W4VN5 (I4/m)

This crystal was built from Nb4VN5 (I4/m; itself made from NbN by substitution) by replacing Nb by W.

VASP relaxed the cell in PBEsol, with PBE PAW potentials (N, V_sv, W_sv), a 520 eV cutoff, Gaussian smearing of 0.1 eV. That geometry also served for r2SCAN (VASP). A copy was also relaxed with the machine-learned potential SevenNet-l3i5.

Computing times, on virtual CPUs of a shared server
Method | k-points | One run
PBEsol (VASP) | 8×8×8 | 5.8 min on 2 CPUs
r2SCAN (VASP) | 8×8×8 | 6.6 min on 6 CPUs
SevenNet-l3i5 | n/a | under 1 s on 1 CPU
One run is the wall time to compute the 10-atom cell from scratch, at fixed geometry with those k-points, plus any analysis of its bands, orbitals and charges, which differs between methods.

A machine-learned potential finds that this structure, once disturbed, distorts and gains at least 130 meV per atom. The density of states is a broadened average over interpolated bands, and can be 20% or more from the value at the Fermi level itself. The spins were started parallel, and another order may lie lower.

The crystal is tetragonal (I4/m). Its primitive cell in fractional coordinates:
a, b, c = 5.286, 5.286, 5.286 Å; α, β, γ = 99.18°, 99.18°, 132.93°
N 0.7782 0.3805 0.1587
N 0.6195 0.7782 0.3977
N 0.3805 0.2218 0.6023
N 0.2218 0.6195 0.8413
N 0 0 0
V 0.5 0.5 0
W 0.6737 0.0848 0.7586
W 0.3263 0.9152 0.2414
W 0.0848 0.3263 0.4111
W 0.9152 0.6737 0.5889

Property | PBEsol | SevenNet-l3i5 | r2SCAN
Formation energy (eV/atom) | −0.298 | −0.214 | n/a
Spin moment per atom (μB) | 0.22 | n/a | 0.24
Volume per atom (Å³) | 9.92 | 10.11 | n/a
Bulk modulus (GPa) | n/a | 291 | n/a
Density of states at E_F (states/eV per atom) | 0.54 | n/a | 0.44

It has no band gap in PBEsol, and the states at the Fermi level are mainly W d and V d.

At 0 K, SevenNet-l3i5 finds it unstable, with imaginary vibration in a supercell of 80 atoms (down to 125i cm⁻¹).